Relaxed structures: MoNi14Ge

One point defect at a time was put into MoNi14Ge: Ni vacancy (site 1 of 5); Ni vacancy (site 2 of 5); Ni vacancy (site 4 of 5). The perfect cell has 32 atoms. Its lattice was held, and the atoms relaxed.

MoNi14Ge (P4/mmm), spin-polarized, relaxed in PBEsol:
{"group": "P4/mmm", "cell": {"a": 4.982, "c": 6.954}, "sites": [["Ge", "1c", 0.5, 0.5, 0], ["Mo", "1a", 0, 0, 0], ["Ni", "1b", 0, 0, 0.5], ["Ni", "1d", 0.5, 0.5, 0.5], ["Ni", "2e", 0, 0.5, 0.5], ["Ni", "2f", 0, 0.5, 0], ["Ni", "8r", 0.2504, 0.2504, 0.253]]}

MoNi14Ge (P4/mmm), spin-polarized, relaxed in r2SCAN (doubtful):
{"group": "P4/mmm", "cell": {"a": 4.999, "c": 6.994}, "sites": [["Ge", "1c", 0.5, 0.5, 0], ["Mo", "1a", 0, 0, 0], ["Ni", "1b", 0, 0, 0.5], ["Ni", "1d", 0.5, 0.5, 0.5], ["Ni", "2e", 0, 0.5, 0.5], ["Ni", "2f", 0, 0.5, 0], ["Ni", "8r", 0.2507, 0.2507, 0.2544]]}

A neutral Ni vacancy (site 1 of 5) in MoNi14Ge (P4/mmm), 32-atom cell, spin-polarized, relaxed in PBEsol:
{"group": "I4/mmm", "cell": {"a": 7.046, "c": 13.909}, "sites": [["Ge", "4d", 0, 0.5, 0.25], ["Mo", "4e", 0, 0, 0.2496], ["Ni", "2b", 0, 0, 0.5], ["Ni", "4c", 0, 0.5, 0], ["Ni", "8f", 0.25, 0.25, 0.25], ["Ni", "8h", 0.2491, 0.2491, 0.5], ["Ni", "16n", 0, 0.2464, 0.1207], ["Ni", "16n", 0, 0.2519, 0.3762]]}

A neutral Ni vacancy (site 2 of 5) in MoNi14Ge (P4/mmm), 32-atom cell, spin-polarized, relaxed in PBEsol:
{"group": "I4/mmm", "cell": {"a": 7.046, "c": 13.909}, "sites": [["Ge", "4e", 0, 0, 0.2519], ["Mo", "4d", 0, 0.5, 0.25], ["Ni", "2a", 0, 0, 0], ["Ni", "4c", 0, 0.5, 0], ["Ni", "8f", 0.25, 0.25, 0.25], ["Ni", "8h", 0.2472, 0.2472, 0], ["Ni", "16n", 0, 0.2473, 0.3799], ["Ni", "16n", 0, 0.2502, 0.1242]]}

A neutral Ni vacancy (site 2 of 5) in MoNi14Ge (P4/mmm), 32-atom cell, spin-polarized, relaxed in r2SCAN (doubtful):
{"group": "I4/mmm", "cell": {"a": 7.07, "c": 13.988}, "sites": [["Ge", "4e", 0, 0, 0.2518], ["Mo", "4d", 0, 0.5, 0.25], ["Ni", "2a", 0, 0, 0], ["Ni", "4c", 0, 0.5, 0], ["Ni", "8f", 0.25, 0.25, 0.25], ["Ni", "8h", 0.2485, 0.2485, 0], ["Ni", "16n", 0, 0.2468, 0.3803], ["Ni", "16n", 0, 0.2501, 0.1235]]}

A neutral Ni vacancy (site 4 of 5) in MoNi14Ge (P4/mmm), 32-atom cell, spin-polarized, relaxed in PBEsol:
{"group": "Fmmm", "cell": {"a": 9.964, "b": 9.964, "c": 13.909}, "sites": [["Ge", "8h", 0, 0.242, 0], ["Mo", "8g", 0.2421, 0, 0], ["Ni", "4b", 0, 0, 0.5], ["Ni", "8c", 0, 0.25, 0.25], ["Ni", "8d", 0.25, 0, 0.25], ["Ni", "8e", 0.25, 0.25, 0], ["Ni", "8f", 0.25, 0.25, 0.25], ["Ni", "8i", 0, 0, 0.2505], ["Ni", "32p", 0.123, 0.1241, 0.1259], ["Ni", "32p", 0.1252, 0.1252, 0.3746]]}

A neutral Ni vacancy (site 4 of 5) in MoNi14Ge (P4/mmm), 32-atom cell, spin-polarized, relaxed in r2SCAN (doubtful):
{"group": "Fmmm", "cell": {"a": 9.998, "b": 9.998, "c": 13.988}, "sites": [["Ge", "8h", 0, 0.2419, 0], ["Mo", "8g", 0.2409, 0, 0], ["Ni", "4b", 0, 0, 0.5], ["Ni", "8c", 0, 0.25, 0.25], ["Ni", "8d", 0.25, 0, 0.25], ["Ni", "8e", 0.25, 0.25, 0], ["Ni", "8f", 0.25, 0.25, 0.25], ["Ni", "8i", 0, 0, 0.2506], ["Ni", "32p", 0.1219, 0.1243, 0.1265], ["Ni", "32p", 0.1244, 0.1246, 0.3741]]}
